Relaxed structures: Bi3V3N8

In Bi3V3N8, one Bi atom in 6 (site 1 of 3) was replaced by Si, Ge or Sb. All runs used one cell of 28 atoms, in which the atoms and the lattice relaxed.

Bi3V3N8 (Pm), relaxed in LDA (VASP):
{"group": "Pm", "cell": {"a": 7.463, "b": 3.292, "c": 8.66, "beta": 112.75}, "sites": [["Bi", "1a", 0.4027, 0, 0.161], ["Bi", "1a", 0.7572, 0, 0.5306], ["Bi", "1b", 0.2412, 0.5, 0.4569], ["N", "1a", 0.047, 0, 0.8978], ["N", "1a", 0.1159, 0, 0.2707], ["N", "1a", 0.5509, 0, 0.7363], ["N", "1a", 0.7457, 0, 0.262], ["N", "1b", 0.3618, 0.5, 0.8981], ["N", "1b", 0.4827, 0.5, 0.3645], ["N", "1b", 0.7786, 0.5, 0.0214], ["N", "1b", 0.993, 0.5, 0.6077], ["V", "1a", 0.8624, 0, 0.13], ["V", "1b", 0.1, 0.5, 0.8282], ["V", "1b", 0.5608, 0.5, 0.8351]]}

Si substituting for Bi (site 1 of 3) in Bi3V3N8 (Pm), 1 in 6, relaxed in LDA (VASP):
28
Lattice="0 6.4976 0 -3.6863 -3.2488 -6.6306 -8.6385 0 0.7869" pbc="T T T"
N -7.156 0 -6.25
V -10.58 -1.639 -5.002
V -10.58 1.639 -5.002
Bi -6.82 -1.617 -4.729
Bi -6.82 1.617 -4.729
N -11.218 0 -4.444
N -11.311 3.249 -4.441
N -9.065 -1.726 -4.264
N -9.065 1.726 -4.264
V -3.442 0 -3.636
V -3.501 3.249 -3.588
N -4.274 -1.595 -3.435
N -4.274 1.595 -3.435
N -7.266 0 -2.734
N -2.173 0 -2.365
N -7.15 3.249 -2.435
N -2.205 3.249 -2.384
Bi -8.782 1.604 -2.031
Bi -8.782 4.894 -2.031
Bi -5.485 0 -1.356
Si -6.404 3.249 -0.927
V -1.904 0 -0.577
V -1.968 3.249 -0.575
N -6.456 1.742 -0.167
N -1.143 1.654 -0.236
N -6.456 4.755 -0.167
N -1.143 4.843 -0.236
N -3.438 0 0.264

Ge substituting for Bi (site 1 of 3) in Bi3V3N8 (Pm), 1 in 6, relaxed in LDA (VASP):
28
Lattice="0 6.6553 0 -3.0782 -3.3276 -6.3287 -8.1667 0 1.2967" pbc="T T T"
N -5.643 3.328 -5.342
N -2.651 3.328 -5.26
V -9.962 -1.634 -4.427
V -9.962 1.634 -4.427
Bi -6.155 -1.607 -3.9
Bi -6.155 1.607 -3.9
N -8.48 -1.858 -3.665
N -8.48 1.858 -3.665
N -10.389 0 -3.626
V -3.277 3.328 -3.476
V -2.971 0 -3.311
N -3.875 -1.571 -3.183
N -3.875 1.571 -3.183
N -1.875 3.328 -2.467
N -6.151 3.328 -2.337
N -6.684 0 -2.109
N -1.609 0 -2.087
Bi -8.218 1.687 -1.351
Bi -8.218 4.969 -1.351
Bi -5.055 0 -0.65
Ge -5.4 3.328 -0.601
V -1.918 3.328 -0.612
N -0.921 1.873 -0.255
N -0.921 4.782 -0.255
N -3.629 3.328 -0.19
V -1.248 0 -0.079
N -6.23 1.801 0.147
N -6.23 4.855 0.147

Sb substituting for Bi (site 1 of 3) in Bi3V3N8 (Pm), 1 in 6, relaxed in LDA (VASP):
28
Lattice="0 6.5516 0 -3.6042 -3.2758 -6.558 -8.6331 0 0.8839" pbc="T T T"
N -6.988 3.276 -6.194
N -6.983 0 -6.128
V -10.585 -1.644 -4.88
V -10.585 1.644 -4.88
Bi -6.778 -1.637 -4.559
Bi -6.778 1.637 -4.559
N -11.212 0 -4.266
N -9.043 -1.672 -4.2
N -9.043 1.672 -4.2
N -11.254 3.276 -4.24
V -3.44 0 -3.563
V -3.463 3.276 -3.53
N -4.27 -1.622 -3.432
N -4.27 1.622 -3.432
N -7.206 0 -2.616
N -7.228 3.276 -2.489
N -2.222 0 -2.278
N -2.198 3.276 -2.295
Bi -8.703 1.626 -1.892
Bi -8.703 4.926 -1.892
Bi -5.511 0 -1.137
Sb -5.688 3.276 -1.088
V -1.865 0 -0.514
V -1.875 3.276 -0.507
N -1.07 1.649 -0.224
N -1.07 4.903 -0.224
N -6.645 1.672 -0.109
N -6.645 4.879 -0.109
